Tetragonal In4Ga3AlSb8 from first principles

The starting structure is that of InGaSb2 (P-4m2), with 1/4 of the Ga replaced by Al in one ordered arrangement.

Method
The geometry is from r2SCAN (our DFT code, 500 eV cutoff) under symmetry constraints. Single-point runs followed with G0W0@HSE06 (VASP).

Computing times, on virtual CPUs of a shared AMD EPYC server
Method | k-points | One run
r2SCAN (our DFT code) | 6×6×1 | 94 s on 2 CPUs
TPSS (VASP) | 6×6×1 | not given
sX-LDA (VASP) | 3×3×1 | not given
HSE06 (VASP) | 3×3×1 | not given
G0W0@HSE06 (VASP) | 3×3×1 | not given
evGW@r2SCAN (VASP) | 3×3×1 | not given
One run is the wall time to compute the 16-atom cell from scratch, at fixed geometry with those k-points, plus any analysis of its bands, orbitals and charges, which differs between methods.

The G0W0@HSE06 gap is rough, as its basis and k-mesh aren't fully converged. Spin-orbit coupling is left out of the properties listed below, though the crystal holds Sb. For the thermal conductivity, force constants were fitted to randomly displaced supercells, with k-meshes of their own, for the phonons' Boltzmann equation with three-phonon, four-phonon and isotope scattering. The crystal is perfect, ordered and at its 0 K volume, and conduction and scattering by electrons are left out. With r2SCAN or PBEsol, half of about 90 measured crystals came within a fifth and nine in ten within a factor of 2, not counting the softest and most anharmonic, for which no value is given. Where a gap was too narrow for Born charges, long-range dipole forces are left out, which in tests changed a value by up to about 10%. A random alloy can conduct several times less than an ordered one, and tens of times less if its masses differ widely. A learned potential lacks long-range dipole forces, and is typically 10 to 25% from DFT.

Structure
The crystal is tetragonal (P-4m2). Its primitive cell in fractional coordinates:
a, b, c = 4.486, 4.486, 25.434 Å; α, β, γ = 90°, 90°, 90°
Al 0 0 0.5
Ga 0 0 0.7502
Ga 0 0 0
Ga 0 0 0.2498
In 0.5 0.5 0.8751
In 0.5 0.5 0.1249
In 0.5 0.5 0.3746
In 0.5 0.5 0.6254
Sb 0 0.5 0.8083
Sb 0.5 0 0.9419
Sb 0 0.5 0.0581
Sb 0.5 0 0.1917
Sb 0 0.5 0.3079
Sb 0.5 0 0.4416
Sb 0 0.5 0.5584
Sb 0.5 0 0.6921

Properties
Band gap (eV): r2SCAN gives 0.22, G0W0@HSE06 gives 0.76
Formation energy (eV/atom): r2SCAN gives −0.224
Volume per atom (Å³): r2SCAN gives 31.99
Mean lattice thermal conductivity at 300 K (W/(m K)): r2SCAN gives 13.0

The r2SCAN gap is so narrow that the bands may be crossed or inverted. evGW@r2SCAN tends to overestimate gaps. The self-consistent evGW@r2SCAN in the program VASP gives a band gap of 0.69 eV. The machine-learned potential PET-OMat-S disagrees on the mean lattice thermal conductivity at 300 K, giving 8.8 W/(m K). PBEsol in our DFT code disagrees on the formation energy, giving −0.081 eV/atom.

Stability
At 0 K, r2SCAN finds no imaginary vibration at the zone centre.